Crystal record: Mn2FeSn (Cmcm)

This crystal was built from Mn3Sn (P63/mmc) by replacing 33.3% of the Mn by Fe in an ordered pattern.

The geometry is from PBEsol (VASP, 500 eV cutoff) under symmetry constraints. Single-point runs followed with r2SCAN (VASP). Values from the machine-learned potential PET-OMat-S follow a separate relaxation.

Computing times, on virtual CPUs of a shared Intel Xeon server
Method | k-points | One run
PBEsol (VASP) | 8×8×9 | not given
r2SCAN (VASP) | 8×8×9 | not given
OFR2 (VASP) | 8×8×9 | not given
PET-OMat-S | n/a | under 1 s on 1 CPU
PBEsol+DMFT (w2dynamics) | 8×8×8 | 12 min on 8 CPUs
One run is the wall time to compute the 8-atom cell from scratch, at fixed geometry with those k-points, plus any analysis of its bands, orbitals and charges, which differs between methods. DMFT's k-points and times are for primitive cells, which can have fewer atoms, and one run covers its bands and all the iterations of its loop.

The formation energy's elemental references include antiferromagnetic fcc Mn. Bulk Mn2FeSn was computed with parallel spins. At its relaxed geometry under PBEsol, one antiparallel start ends about 60 meV per magnetic atom higher, and no other order was tried.

Orthorhombic, Cmcm (No. 63), with a = 5.372 Å, b = 9.276 Å, c = 4.212 Å
Mn 8g (0.275, 0.426, 1/4)
Fe 4c (0, 0.152, 1/4)
Sn 4c (0, 0.667, 1/4)

At 0 K, PET-OMat-S finds no imaginary vibration in a supercell of 64 atoms. In PBEsol it is unstable against its elements.

Method | Formation energy (eV/atom) | Spin moment per atom (μB) | Volume per atom (Å³) | Bulk modulus (GPa)
PBEsol | 0.055 | 1.27 | 13.12 | n/a
PET-OMat-S | 0.067 | n/a | 14.62 | 70
r2SCAN | n/a | 1.96 | n/a | n/a

It has no band gap in PBEsol, and the states at the Fermi level are mainly Mn d and Fe d. Dynamical mean-field theory (PBEsol+DMFT in w2dynamics; U = 6.6 eV and J = 0.82 eV on Fe d; U = 6 eV and J = 0.76 eV on Mn d) describes the paramagnet at 600 K. Such results depend on U and J. The paramagnet is a bad metal, in which d electrons of Mn scatter too strongly to form quasiparticles, so it has no mass enhancement. It has unscreened d moments of up to 2.3 μB.

The measured lattice constant a is 5.5695 Å (Hanggai et al., 2025; one of 2 reports; on samples of about this composition whose sites are disordered), while PBEsol gives 5.360 Å for the parent's cell size. The measured lattice constant c is 4.45097 Å (Hanggai et al., 2025; one of 2 reports; on samples of about this composition whose sites are disordered), while PBEsol gives 4.212 Å for the parent's cell size. The measured saturation moment per atom is 1.045 μB at 5 K (Hanggai et al., 2025; on samples of about this composition whose sites are disordered; it includes the orbital moment), while PBEsol gives 1.27 μB.